Relaxed structures: ZrTiPd

Films of ZrTiPd were cut with (110) or (101) faces. Each has the bulk's composition, and bare surfaces. The in-plane lattice was held at the bulk's, and all atoms relaxed.

ZrTiPd (P4/mmm), relaxed in r2SCAN+D3(BJ)-ATM:
{"group": "P4/mmm", "cell": {"a": 3.18, "c": 10.58}, "sites": [["Pd", "1a", 0, 0, 0], ["Pd", "1d", 0.5, 0.5, 0.5], ["Ti", "2h", 0.5, 0.5, 0.1473], ["Zr", "2g", 0, 0, 0.328]]}

The (110) surface of ZrTiPd (P4/mmm), 9.0 Å film, relaxed in r2SCAN:
24
Lattice="10.6259 0 0 0 4.5092 0 0 0 19.7418" pbc="T T F"
Pd 0 2.255 6.52
Zr 3.546 2.255 6.453
Zr 7.08 2.255 6.453
Pd 5.313 0 6.554
Ti 1.475 0 6.707
Ti 9.151 0 6.707
Pd 5.313 2.255 8.52
Zr 3.512 0 8.725
Zr 7.114 0 8.725
Ti 1.612 2.255 8.68
Ti 9.014 2.255 8.68
Pd 0 0 8.875
Pd 0 2.255 10.867
Zr 3.512 2.255 11.017
Zr 7.114 2.255 11.017
Ti 1.612 0 11.062
Ti 9.014 0 11.062
Pd 5.313 0 11.222
Ti 1.475 2.255 13.035
Ti 9.151 2.255 13.035
Pd 0 0 13.222
Pd 5.313 2.255 13.188
Zr 3.546 0 13.289
Zr 7.08 0 13.289

The (110) surface of ZrTiPd (P4/mmm), 9.0 Å film, relaxed in PBEsol:
24
Lattice="10.4029 0 0 0 4.4944 0 0 0 19.7418" pbc="T T F"
Pd 0 2.247 6.462
Zr 3.468 2.247 6.46
Zr 6.934 2.247 6.46
Pd 5.201 0 6.583
Ti 1.44 0 6.723
Ti 8.963 0 6.723
Pd 5.201 2.247 8.561
Zr 3.429 0 8.736
Zr 6.974 0 8.736
Ti 1.562 2.247 8.655
Ti 8.841 2.247 8.655
Pd 0 0 8.929
Pd 0 2.247 10.812
Zr 3.429 2.247 11.006
Zr 6.974 2.247 11.006
Ti 1.562 0 11.087
Ti 8.841 0 11.087
Pd 5.201 0 11.181
Ti 1.44 2.247 13.019
Ti 8.963 2.247 13.019
Pd 5.201 2.247 13.159
Pd 0 0 13.279
Zr 3.468 0 13.282
Zr 6.934 0 13.282

The (110) surface of ZrTiPd (P4/mmm), 9.0 Å film, relaxed in r2SCAN+D3(BJ)-ATM:
24
Lattice="10.5843 0 0 0 4.4957 0 0 0 19.7418" pbc="T T F"
Pd 0 2.248 6.509
Zr 3.534 2.248 6.458
Zr 7.051 2.248 6.458
Pd 5.292 0 6.566
Ti 1.47 0 6.709
Ti 9.114 0 6.709
Pd 5.292 2.248 8.549
Zr 3.492 0 8.731
Zr 7.092 0 8.731
Ti 1.601 2.248 8.679
Ti 8.984 2.248 8.679
Pd 0 0 8.885
Pd 0 2.248 10.857
Zr 3.492 2.248 11.011
Zr 7.092 2.248 11.011
Ti 1.601 0 11.063
Ti 8.984 0 11.063
Pd 5.292 0 11.193
Ti 1.47 2.248 13.033
Ti 9.114 2.248 13.033
Pd 0 0 13.233
Pd 5.292 2.248 13.176
Zr 3.534 0 13.284
Zr 7.051 0 13.284

The (101) surface of ZrTiPd (P4/mmm), 12.2 Å film, relaxed in r2SCAN:
24
Lattice="11.0938 0 0 0 3.1885 0 0 0 24.2583" pbc="T T F"
Ti 0.619 1.594 6.63
Zr 7.118 0 6.698
Pd 4.872 1.594 7.584
Pd 10.029 0 7.691
Zr 2.384 0 8.292
Ti 8.078 1.594 8.781
Ti 0.135 1.594 9.54
Zr 5.766 0 9.626
Pd 3.473 1.594 10.426
Pd 9.191 0 10.667
Zr 1.489 0 11.609
Ti 7.194 1.594 11.709
Ti 10.257 1.594 12.549
Zr 4.868 0 12.649
Pd 8.261 0 13.591
Pd 2.885 1.594 13.832
Zr 0.591 0 14.633
Ti 6.223 1.594 14.718
Ti 9.373 1.594 15.477
Zr 3.974 0 15.966
Pd 7.422 0 16.567
Pd 1.486 1.594 16.674
Zr 10.334 0 17.56
Ti 5.739 1.594 17.628

The (101) surface of ZrTiPd (P4/mmm), 12.2 Å film, relaxed in PBEsol:
24
Lattice="10.8775 0 0 0 3.178 0 0 0 24.2583" pbc="T T F"
Zr 7.076 0 6.708
Ti 0.781 1.589 6.672
Pd 4.838 1.589 7.559
Pd 9.925 0 7.671
Zr 2.423 0 8.38
Ti 7.981 1.589 8.789
Ti 0.156 1.589 9.545
Zr 5.687 0 9.596
Pd 3.494 1.589 10.55
Pd 9.036 0 10.689
Zr 1.451 0 11.606
Ti 7.045 1.589 11.68
Ti 10.067 1.589 12.578
Zr 4.783 0 12.652
Pd 8.075 0 13.57
Pd 2.739 1.589 13.708
Zr 0.547 0 14.663
Ti 6.078 1.589 14.713
Ti 9.13 1.589 15.469
Zr 3.81 0 15.878
Pd 7.187 0 16.588
Pd 1.396 1.589 16.699
Zr 10.035 0 17.55
Ti 5.453 1.589 17.586

The (101) surface of ZrTiPd (P4/mmm), 12.2 Å film, relaxed in r2SCAN+D3(BJ)-ATM:
24
Lattice="11.0512 0 0 0 3.179 0 0 0 24.2583" pbc="T T F"
Ti 0.635 1.589 6.639
Zr 7.1 0 6.706
Pd 4.851 1.589 7.588
Pd 9.998 0 7.701
Zr 2.381 0 8.306
Ti 8.05 1.589 8.79
Ti 0.134 1.589 9.548
Zr 5.745 0 9.63
Pd 3.469 1.589 10.446
Pd 9.158 0 10.672
Zr 1.481 0 11.61
Ti 7.164 1.589 11.706
Zr 4.852 0 12.648
Ti 10.22 1.589 12.552
Pd 8.227 0 13.587
Pd 2.864 1.589 13.813
Zr 0.588 0 14.629
Ti 6.199 1.589 14.71
Ti 9.335 1.589 15.468
Zr 3.952 0 15.952
Pd 7.387 0 16.558
Pd 1.482 1.589 16.67
Zr 10.285 0 17.552
Ti 5.698 1.589 17.619
